Triclinic Ag2InGaSeTe3 from first principles

Ag2InGaSeTe3 was modelled from Ag2Ga2SeTe3 (C2) by replacing 50% of the Ga by In in an ordered pattern.

r2SCAN: meta-GGA DFT (VASP), gave the structure
HSE06: hybrid DFT (VASP), at the r2SCAN geometry
PBEsol: plane-wave DFT (VASP), relaxed for itself

Computing times, on virtual CPUs of a shared Intel Xeon server
Method | k-points | One run
r2SCAN (VASP) | 5×5×5 | 5.1 min on 4 CPUs
PBEsol (VASP) | 5×5×5 | 5.8 min on 1 CPU
mBJ (VASP) | 5×5×5 | 4.6 min on 2 CPUs
MS0 (VASP) | 5×5×5 | 3.6 min on 4 CPUs
HSE06 (VASP) | 3×3×3 | 3.5 min on 16 CPUs
r2SCANh (VASP) | 3×3×3 | 3.4 min on 16 CPUs
One run is the wall time to compute the 8-atom cell from scratch, at fixed geometry with those k-points, plus any analysis of its bands, orbitals and charges, which differs between methods.

Spin-orbit coupling is left out of the properties listed below, though the crystal holds Te.

data_Ag2InGaSeTe3
_symmetry_space_group_name_H-M 'P1'
_symmetry_Int_Tables_number 1
_cell_length_a 6.317
_cell_length_b 6.373
_cell_length_c 7.544
_cell_angle_alpha 114.86
_cell_angle_beta 114
_cell_angle_gamma 90.07
loop_
_atom_site_label
_atom_site_fract_x
_atom_site_fract_y
_atom_site_fract_z
In1 0.6171 0.3976 0.7556
Ga1 0.3801 0.6436 0.2423
Se1 0.4947 0.75 0.0127
Ag1 0.1434 0.8783 0.7635
Ag2 0.8596 0.1232 0.2401
Te1 0.0185 0.2789 0.0083
Te2 0.2488 0.995 0.4889
Te3 0.7379 0.5218 0.4886

Property | r2SCAN | HSE06 | PBEsol
Band gap (eV) | 0.61 | 1.07 | 0.14
Formation energy (eV/atom) | −0.395 | n/a | −0.258
Volume per atom (Å³) | 30.79 | n/a | 29.91
Bulk modulus (GPa) | 46 | n/a | 49
Harmonic-mean electron mass (m_e) | 0.071 | n/a | n/a
Harmonic-mean hole mass (m_e) | 0.18 | n/a | n/a

In r2SCAN the gap is direct; the valence edge is mainly Te p and Ag d.

At 0 K, PBEsol finds no imaginary vibration at the zone centre.